Relaxed structures: TaO2

In TaO2, every Ta atom was replaced by V or Nb. Each began in the structure of TaO2, and the atoms and the lattice relaxed within its symmetry.

TaO2 (Fmm2), relaxed in LDA+U (our DFT code):
{"group": "Fmm2", "cell": {"a": 2.908, "b": 9.853, "c": 5.108}, "sites": [["O", "8c", 0, 0.1181, 0.3289], ["Ta", "4a", 0, 0, 0.0086]]}

TaO2 (Fmm2), relaxed in LDA (SIESTA):
{"group": "Fmm2", "cell": {"a": 2.9, "b": 9.648, "c": 5.091}, "sites": [["O", "8c", 0, 0.121, 0.6708], ["Ta", "4a", 0, 0, 0.992]]}

VO2 (Fmm2), spin-polarized, relaxed in r2SCAN+D3(BJ) (our DFT code):
{"group": "Fmm2", "cell": {"a": 2.721, "b": 9.724, "c": 4.701}, "sites": [["O", "8c", 0, 0.1158, 0.6667], ["V", "4a", 0, 0, 0.0001]]}

VO2 (Fmm2), spin-polarized, relaxed in rVV10 (VASP):
{"group": "Fmm2", "cell": {"a": 2.77, "b": 9.681, "c": 4.784}, "sites": [["O", "8c", 0, 0.1179, 0.6668], ["V", "4a", 0, 0, 0]]}

VO2 (Fmm2), spin-polarized, relaxed in LDA+U (our DFT code):
{"group": "Fmm2", "cell": {"a": 2.723, "b": 9.606, "c": 4.706}, "sites": [["O", "8c", 0, 0.1161, 0.6667], ["V", "4a", 0, 0, 0.0002]]}

VO2 (Fmm2), spin-polarized, relaxed in HSE06+D3(BJ) (our DFT code):
{"group": "Fmm2", "cell": {"a": 2.704, "b": 9.571, "c": 4.667}, "sites": [["O", "8c", 0, 0.1168, 0.6667], ["V", "4a", 0, 0, 0.0003]]}

NbO2 (Fmm2), relaxed in r2SCAN+D3(BJ) (our DFT code):
{"group": "Fmm2", "cell": {"a": 2.935, "b": 9.872, "c": 5.162}, "sites": [["Nb", "4a", 0, 0, 0.9892], ["O", "8c", 0, 0.1185, 0.6722]]}

NbO2 (Fmm2), relaxed in rVV10 (VASP):
{"group": "Fmm2", "cell": {"a": 2.985, "b": 9.8, "c": 5.229}, "sites": [["Nb", "4a", 0, 0, 0.0103], ["O", "8c", 0, 0.121, 0.3281]]}

NbO2 (Fmm2), relaxed in LDA+U (our DFT code):
{"group": "Fmm2", "cell": {"a": 2.908, "b": 9.796, "c": 5.117}, "sites": [["Nb", "4a", 0, 0, 0.991], ["O", "8c", 0, 0.1185, 0.6713]]}

NbO2 (Fmm2), relaxed in HSE06+D3(BJ) (our DFT code):
{"group": "Fmm2", "cell": {"a": 2.916, "b": 9.62, "c": 5.122}, "sites": [["Nb", "4a", 0, 0, 0.988], ["O", "8c", 0, 0.1204, 0.6728]]}

NbO2 (Fmm2), relaxed in LDA (SIESTA):
{"group": "Fmm2", "cell": {"a": 2.912, "b": 9.625, "c": 5.116}, "sites": [["Nb", "4a", 0, 0, 0.9921], ["O", "8c", 0, 0.1214, 0.6707]]}

VO2 (Fmm2), held on the lattice of TaO2, spin-polarized, relaxed in r2SCAN+D3(BJ) (our DFT code):
{"group": "Fmm2", "cell": {"a": 2.932, "b": 9.94, "c": 5.147}, "sites": [["O", "8c", 0, 0.1105, 0.3339], ["V", "4a", 0, 0, 0.9987]]}

VO2 (Fmm2), held on the lattice of TaO2, spin-polarized, relaxed in rVV10 (VASP):
{"group": "Fmm2", "cell": {"a": 2.991, "b": 9.844, "c": 5.232}, "sites": [["O", "8c", 0, 0.1133, 0.6661], ["V", "4a", 0, 0, 0.0013]]}

VO2 (Fmm2), held on the lattice of TaO2, spin-polarized, relaxed in LDA+U (our DFT code):
{"group": "Fmm2", "cell": {"a": 2.908, "b": 9.853, "c": 5.109}, "sites": [["O", "8c", 0, 0.11, 0.6665], ["V", "4a", 0, 0, 0.0006]]}

VO2 (Fmm2), held on the lattice of TaO2, spin-polarized, relaxed in HSE06+D3(BJ) (our DFT code):
{"group": "Fmm2", "cell": {"a": 2.923, "b": 9.672, "c": 5.126}, "sites": [["O", "8c", 0, 0.1122, 0.6662], ["V", "4a", 0, 0, 0.0012]]}

VO2 (Fmm2), held on the lattice of TaO2, spin-polarized, relaxed in LDA (SIESTA) (doubtful):
{"group": "Fmm2", "cell": {"a": 2.901, "b": 9.644, "c": 5.091}, "sites": [["O", "8c", 0, 0.113, 0.6657], ["V", "4a", 0, 0, 0.0022]]}
